Relaxed structures: Sr2CuGa

Films of Sr2CuGa with (11-20) faces were cut to different thicknesses. Each has the bulk's composition, and bare surfaces. The in-plane lattice was held at the bulk's, and all atoms relaxed.

The (11-20) surface of Sr2CuGa (R3m), 4.3 Å film, relaxed in r2SCAN:
8
Lattice="8.4894 0.0776 0 -2.3225 7.2165 0 0 0 15.175" pbc="T T F"
Ga 4.539 5.537 6.437
Sr 3.426 2.357 6.507
Sr -1.165 3.62 6.514
Cu 6.156 0.619 6.794
Cu 4.994 4.228 8.381
Sr -0.004 0.012 8.661
Ga 5.701 1.929 8.738
Sr 2.265 5.965 8.668

The (11-20) surface of Sr2CuGa (R3m), 4.3 Å film, relaxed in PBEsol:
8
Lattice="8.2422 0.0213 0 -2.3022 7.1531 0 0 0 15.175" pbc="T T F"
Ga 4.369 5.453 6.406
Sr 3.307 2.292 6.516
Sr -1.145 3.583 6.519
Cu 5.969 0.59 6.793
Cu 4.818 4.166 8.382
Sr 0.006 0.007 8.656
Sr 2.156 5.868 8.659
Ga 5.52 1.876 8.769

The (11-20) surface of Sr2CuGa (R3m), 6.5 Å film, relaxed in r2SCAN:
12
Lattice="8.4894 0.0776 0 -2.3225 7.2165 0 0 0 17.35" pbc="T T F"
Sr 3.446 2.428 6.512
Sr 7.283 3.638 6.522
Ga 4.591 5.493 6.584
Cu 6.161 0.551 6.777
Sr 0.088 0.12 8.675
Ga 5.656 1.934 8.675
Cu 5.024 4.31 8.675
Sr 2.116 5.972 8.675
Cu 6.161 0.551 10.573
Sr 3.446 2.428 10.838
Sr 7.283 3.638 10.828
Ga 4.591 5.493 10.766

The (11-20) surface of Sr2CuGa (R3m), 6.5 Å film, relaxed in PBEsol:
12
Lattice="8.2422 0.0213 0 -2.3022 7.1531 0 0 0 17.35" pbc="T T F"
Sr 3.332 2.346 6.511
Sr 7.06 3.573 6.518
Ga 4.405 5.398 6.532
Cu 5.978 0.531 6.732
Sr 0.066 0.092 8.675
Ga 5.517 1.879 8.675
Cu 4.819 4.23 8.675
Sr 2.034 5.897 8.675
Cu 5.978 0.531 10.618
Sr 3.332 2.346 10.839
Sr 7.06 3.573 10.832
Ga 4.405 5.398 10.818

The (11-20) surface of Sr2CuGa (R3m), 8.7 Å film, relaxed in r2SCAN:
16
Lattice="8.4894 0.0776 0 -2.3225 7.2165 0 0 0 19.525" pbc="T T F"
Sr 3.482 2.424 6.55
Ga 4.594 5.477 6.512
Sr 7.276 3.643 6.563
Cu 6.175 0.547 6.777
Cu 4.976 4.298 8.637
Sr 0.032 0.056 8.691
Sr 2.166 6.003 8.678
Ga 5.7 1.896 8.752
Sr 3.328 2.395 10.847
Sr -1.13 3.664 10.834
Ga 4.539 5.505 10.773
Cu 6.137 0.69 10.888
Cu 5.013 4.155 12.748
Ga 5.756 1.868 13.013
Sr 2.32 6.032 12.975
Sr 6.115 7.252 12.962

The (11-20) surface of Sr2CuGa (R3m), 8.7 Å film, relaxed in PBEsol:
16
Lattice="8.2422 0.0213 0 -2.3022 7.1531 0 0 0 19.525" pbc="T T F"
Ga 4.414 5.389 6.504
Sr 3.353 2.357 6.561
Sr 7.054 3.568 6.571
Cu 5.99 0.52 6.762
Cu 4.8 4.215 8.643
Sr 0.04 0.05 8.691
Ga 5.533 1.837 8.748
Sr 2.06 5.92 8.683
Sr 3.211 2.344 10.842
Sr -1.111 3.626 10.834
Ga 4.382 5.413 10.776
Cu 5.951 0.638 10.882
Cu 4.839 4.097 12.762
Ga 5.565 1.812 13.021
Sr 2.201 5.934 12.963
Sr 5.903 7.145 12.954
